Computed properties of Te2TiO6 (P21/c)

Te2TiO6 was derived from Te2GeO6 (P21/c) by replacing Ge by Ti.

Structure relaxed by PBEsol in the program VASP. Relaxed separately: the machine-learned potential SevenNet-0.

Computing times, on virtual CPUs of a shared server
Method | k-points | One run
PBEsol (VASP) | 5×3×3 | 4 min on 2 CPUs
SevenNet-0 | n/a | under 1 s on 1 CPU
One run is the wall time to compute the 18-atom cell from scratch, at fixed geometry with those k-points, plus any analysis of its bands, orbitals and charges, which differs between methods.

Spin-orbit coupling is left out of the properties listed below, though the crystal holds Te.

Monoclinic, P21/c (No. 14), with a = 5.375 Å, b = 6.874 Å, c = 9.438 Å, β = 123.7°
O 4e (0.341, 0.099, 0.272), 4e (0.785, 0.281, 0.099), 4e (0.198, 0.350, 0.006)
Ti 2d (1/2, 0, 1/2)
Te 4e (0.189, 0.355, 0.207)

Ti has 6 O at 1.94 to 1.97 Å; Te has 3 O at 1.89 to 1.92 Å.

Property | Method and value
Band gap (eV) | PBEsol gives 2.81
Formation energy (eV/atom) | PBEsol gives −1.763, SevenNet-0 gives −1.741
Volume per atom (Å³) | PBEsol gives 16.12, SevenNet-0 gives 17.58
Bulk modulus (GPa) | SevenNet-0 gives 19
Harmonic-mean hole mass (m_e) | PBEsol gives 1.58

In PBEsol the gap is indirect; the valence edge is mainly O p; the conduction edge is mainly Ti d. Local-orbital PBE in the program GPAW disagrees on the harmonic-mean hole mass, giving 2.21 m_e.

At 0 K, SevenNet-0 finds no imaginary vibration in a supercell of 72 atoms.